Relaxed structures: Cd2HfSnO6

Biaxial strain was applied to Cd2HfSnO6 in the (0001) plane. Positive strain is tensile. The atoms and the rest of the lattice relaxed, so that the only stress is the imposed one.

Cd2HfSnO6 (R3), relaxed in TM (VASP):
{"group": "R3", "cell": {"a": 5.566, "c": 14.127}, "sites": [["Cd", "3a", 0, 0, 0.0023], ["Cd", "3a", 0, 0, 0.5062], ["Hf", "3a", 0, 0, 0.7726], ["O", "9b", 0.0106, 0.6103, 0.5315], ["O", "9b", 0.0108, 0.4003, 0.0311], ["Sn", "3a", 0, 0, 0.2738]]}

Cd2HfSnO6 (R3), -3% biaxial strain in the (0001) plane, relaxed in r2SCAN (our DFT code):
{"group": "R3", "cell": {"a": 5.369, "c": 14.712}, "sites": [["Cd", "3a", 0, 0, 0.4982], ["Cd", "3a", 0, 0, 0.9942], ["Hf", "3a", 0, 0, 0.7739], ["O", "9b", 0.0104, 0.6117, 0.5341], ["O", "9b", 0.0136, 0.3998, 0.0328], ["Sn", "3a", 0, 0, 0.2756]]}

Cd2HfSnO6 (R3), -3% biaxial strain in the (0001) plane, relaxed in PBEsol (our DFT code):
{"group": "R3", "cell": {"a": 5.357, "c": 14.737}, "sites": [["Cd", "3a", 0, 0, 0.4976], ["Cd", "3a", 0, 0, 0.9936], ["Hf", "3a", 0, 0, 0.7741], ["O", "9b", 0.0115, 0.6139, 0.5341], ["O", "9b", 0.0133, 0.3977, 0.0331], ["Sn", "3a", 0, 0, 0.2756]]}

Cd2HfSnO6 (R3), -3% biaxial strain in the (0001) plane, relaxed in TM (VASP):
{"group": "R3", "cell": {"a": 5.399, "c": 14.665}, "sites": [["Cd", "3a", 0, 0, 0.0032], ["Cd", "3a", 0, 0, 0.5001], ["Hf", "3a", 0, 0, 0.2262], ["O", "9b", 0.0686, 0.3456, 0.3008], ["O", "9b", 0.0688, 0.7237, 0.8002], ["Sn", "3a", 0, 0, 0.7251]]}

Cd2HfSnO6 (R3), -1.5% biaxial strain in the (0001) plane, relaxed in r2SCAN (our DFT code):
{"group": "R3", "cell": {"a": 5.452, "c": 14.456}, "sites": [["Cd", "3a", 0, 0, 0.0032], ["Cd", "3a", 0, 0, 0.4992], ["Hf", "3a", 0, 0, 0.2267], ["O", "9b", 0.065, 0.7214, 0.7999], ["O", "9b", 0.0662, 0.3467, 0.3012], ["Sn", "3a", 0, 0, 0.7251]]}

Cd2HfSnO6 (R3), -1.5% biaxial strain in the (0001) plane, relaxed in PBEsol (our DFT code):
{"group": "R3", "cell": {"a": 5.44, "c": 14.472}, "sites": [["Cd", "3a", 0, 0, 0.5003], ["Cd", "3a", 0, 0, 0.9961], ["Hf", "3a", 0, 0, 0.7734], ["O", "9b", 0.0114, 0.6143, 0.5334], ["O", "9b", 0.0131, 0.3974, 0.0325], ["Sn", "3a", 0, 0, 0.2749]]}

Cd2HfSnO6 (R3), -1.5% biaxial strain in the (0001) plane, relaxed in TM (VASP):
{"group": "R3", "cell": {"a": 5.482, "c": 14.391}, "sites": [["Cd", "3a", 0, 0, 0.0006], ["Cd", "3a", 0, 0, 0.4971], ["Hf", "3a", 0, 0, 0.2269], ["O", "9b", 0.0679, 0.3451, 0.3015], ["O", "9b", 0.068, 0.7233, 0.801], ["Sn", "3a", 0, 0, 0.7257]]}

Cd2HfSnO6 (R3), +1.5% biaxial strain in the (0001) plane, relaxed in r2SCAN (our DFT code):
{"group": "R3", "cell": {"a": 5.618, "c": 13.978}, "sites": [["Cd", "3a", 0, 0, 0.494], ["Cd", "3a", 0, 0, 0.9981], ["Hf", "3a", 0, 0, 0.2276], ["O", "9b", 0.0638, 0.7213, 0.8015], ["O", "9b", 0.0652, 0.3453, 0.3024], ["Sn", "3a", 0, 0, 0.7262]]}

Cd2HfSnO6 (R3), +1.5% biaxial strain in the (0001) plane, relaxed in PBEsol (our DFT code):
{"group": "R3", "cell": {"a": 5.606, "c": 13.975}, "sites": [["Cd", "3a", 0, 0, 0.4942], ["Cd", "3a", 0, 0, 0.9991], ["Hf", "3a", 0, 0, 0.2277], ["O", "9b", 0.0624, 0.7185, 0.8014], ["O", "9b", 0.0628, 0.3451, 0.302], ["Sn", "3a", 0, 0, 0.7262]]}

Cd2HfSnO6 (R3), +1.5% biaxial strain in the (0001) plane, relaxed in TM (VASP):
{"group": "R3", "cell": {"a": 5.649, "c": 13.882}, "sites": [["Cd", "3a", 0, 0, 0.4904], ["Cd", "3a", 0, 0, 0.9947], ["Hf", "3a", 0, 0, 0.2277], ["O", "9b", 0.0658, 0.3426, 0.3032], ["O", "9b", 0.0659, 0.723, 0.8029], ["Sn", "3a", 0, 0, 0.7266]]}

Cd2HfSnO6 (R3), +3% biaxial strain in the (0001) plane, relaxed in r2SCAN (our DFT code):
{"group": "R3", "cell": {"a": 5.701, "c": 13.759}, "sites": [["Cd", "3a", 0, 0, 0.4914], ["Cd", "3a", 0, 0, 0.9953], ["Hf", "3a", 0, 0, 0.2278], ["O", "9b", 0.0632, 0.7215, 0.8023], ["O", "9b", 0.0647, 0.3442, 0.3031], ["Sn", "3a", 0, 0, 0.7266]]}

Cd2HfSnO6 (R3), +3% biaxial strain in the (0001) plane, relaxed in PBEsol (our DFT code):
{"group": "R3", "cell": {"a": 5.689, "c": 13.745}, "sites": [["Cd", "3a", 0, 0, 0.4913], ["Cd", "3a", 0, 0, 0.9965], ["Hf", "3a", 0, 0, 0.228], ["O", "9b", 0.0616, 0.7185, 0.8023], ["O", "9b", 0.062, 0.3438, 0.3028], ["Sn", "3a", 0, 0, 0.7265]]}

Cd2HfSnO6 (R3), +3% biaxial strain in the (0001) plane, relaxed in TM (VASP):
{"group": "R3", "cell": {"a": 5.733, "c": 13.641}, "sites": [["Cd", "3a", 0, 0, 0.4859], ["Cd", "3a", 0, 0, 0.9912], ["Hf", "3a", 0, 0, 0.2277], ["O", "9b", 0.0643, 0.3404, 0.3045], ["O", "9b", 0.0646, 0.7233, 0.8042], ["Sn", "3a", 0, 0, 0.7266]]}

Cd2HfSnO6 (R3), +3% biaxial strain in the (0001) plane, other dimensions held, relaxed in r2SCAN (our DFT code):
{"group": "R3", "cell": {"a": 5.701, "c": 14.211}, "sites": [["Cd", "3a", 0, 0, 0.5034], ["Cd", "3a", 0, 0, 0.999], ["Hf", "3a", 0, 0, 0.7724], ["O", "9b", 0.0101, 0.6114, 0.5327], ["O", "9b", 0.0116, 0.4, 0.0318], ["Sn", "3a", 0, 0, 0.2741]]}

Cd2HfSnO6 (R3), +3% biaxial strain in the (0001) plane, other dimensions held, relaxed in PBEsol (our DFT code):
{"group": "R3", "cell": {"a": 5.689, "c": 14.217}, "sites": [["Cd", "3a", 0, 0, 0.5033], ["Cd", "3a", 0, 0, 0.998], ["Hf", "3a", 0, 0, 0.7724], ["O", "9b", 0.0111, 0.3973, 0.0321], ["O", "9b", 0.0115, 0.6144, 0.5327], ["Sn", "3a", 0, 0, 0.2742]]}

Cd2HfSnO6 (R3), +3% biaxial strain in the (0001) plane, other dimensions held, relaxed in TM (VASP):
{"group": "R3", "cell": {"a": 5.733, "c": 14.126}, "sites": [["Cd", "3a", 0, 0, 0.0021], ["Cd", "3a", 0, 0, 0.5066], ["Hf", "3a", 0, 0, 0.7724], ["O", "9b", 0.0092, 0.4005, 0.0312], ["O", "9b", 0.011, 0.6101, 0.5315], ["Sn", "3a", 0, 0, 0.2736]]}
